Relaxed structures: W2Se3Te

In W2Se3Te, one Te atom in 4 was replaced by P, Sb or Bi. All runs used one cell of 24 atoms, in which the atoms and the lattice relaxed.

Sb substituting for Te in W2Se3Te (P3m1), 1 in 4, spin-polarized, relaxed in PBE+D3(BJ) (VASP):
{"group": "P3m1", "cell": {"a": 6.65, "c": 13.039}, "sites": [["Sb", "1a", 0, 0, 0.6038], ["Se", "1a", 0, 0, 0.8924], ["Se", "1c", "2/3", "1/3", 0.1172], ["Se", "1c", "2/3", "1/3", 0.3736], ["Se", "3d", 0.0018, 0.5009, 0.8874], ["Se", "3d", 0.1666, 0.3332, 0.1174], ["Se", "3d", 0.1669, 0.3338, 0.3735], ["Te", "3d", 0.0001, 0.5, 0.6161], ["W", "1a", 0, 0, 0.2456], ["W", "1c", "2/3", "1/3", 0.762], ["W", "3d", 0.1616, 0.3231, 0.7621], ["W", "3d", 0.5001, 0.0001, 0.2453]]}

Bi substituting for Te in W2Se3Te (P3m1), 1 in 4, spin-polarized, relaxed in PBE+D3(BJ) (VASP):
{"group": "P3m1", "cell": {"a": 6.645, "c": 13.123}, "sites": [["Bi", "1a", 0, 0, 0.5966], ["Se", "1a", 0, 0, 0.8918], ["Se", "1c", "2/3", "1/3", 0.1171], ["Se", "1c", "2/3", "1/3", 0.3724], ["Se", "3d", 0.0017, 0.5008, 0.889], ["Se", "3d", 0.1666, 0.3331, 0.1174], ["Se", "3d", 0.1673, 0.3345, 0.3719], ["Te", "3d", 0.0002, 0.5001, 0.6176], ["W", "1a", 0, 0, 0.245], ["W", "1c", "2/3", "1/3", 0.7634], ["W", "3d", 0.1634, 0.3269, 0.7641], ["W", "3d", 0.5002, 0.0005, 0.2446]]}
